Crystal record: AlNb2Mo3 (Cmmm)

AlNb2Mo3 was built from TiNb2Mo3 (Cmmm) by replacing Ti by Al.

How was it computed?
Structure relaxed by r2SCAN in a DFT program. Relaxed separately: the hybrid HSE06, PBEsol and the machine-learned potential MACE-MPA-0.

Computing times, on virtual CPUs of a shared AMD EPYC server
Method | k-points | One run
r2SCAN | 9×9×12 | 64 s on 1 CPU
PBEsol | 9×9×12 | 41 s on 1 CPU
r2SCAN+SOC | 9×9×12 | 94 s on 2 CPUs
HSE06 | 7×7×10 | 37 s on 6 CPUs
MACE-MPA-0 | n/a | under 1 s on 1 CPU
One run is the wall time to compute the 6-atom cell from scratch, at fixed geometry with those k-points, plus any analysis of its bands, orbitals and charges, which differs between methods.

HSE06 tends to make a metal's bands too wide and its moments too large, so a GGA is often nearer to measurement. The density of states is a broadened average over interpolated bands, and can be 20% or more from the value at the Fermi level itself.

Where are the atoms?
data_AlNb2Mo3
_symmetry_space_group_name_H-M 'Cmmm'
_symmetry_Int_Tables_number 65
_cell_length_a 4.418
_cell_length_b 13.401
_cell_length_c 3.29
_cell_angle_alpha 90
_cell_angle_beta 90
_cell_angle_gamma 90
loop_
_atom_site_label
_atom_site_fract_x
_atom_site_fract_y
_atom_site_fract_z
Al1 0 0 0
Nb1 0 0.3391 0
Mo1 0 0.5 0.5
Mo2 0 0.1678 0.5

What is known of its stability?
At 0 K, r2SCAN finds no imaginary vibration at the zone centre.

What does the calculation predict?
Property | r2SCAN | HSE06 | PBEsol | MACE-MPA-0
Formation energy (eV/atom) | −0.101 | −0.092 | −0.084 | −0.068
Volume per atom (Å³) | 16.23 | 16.04 | 15.89 | 16.37
Bulk modulus (GPa) | n/a | n/a | 213 | 209
Density of states at E_F (states/eV per atom) | 0.74 | 0.57 | 0.79 | n/a
Shear modulus (GPa) | n/a | n/a | 75 | 59
Debye temperature from elasticity (K) | n/a | n/a | 391 | 349
Highest phonon at Γ (cm⁻¹) | 343 | 354 | 341 | 267

It has no band gap in r2SCAN, and the states at the Fermi level are mainly Mo d. It has none in HSE06 either.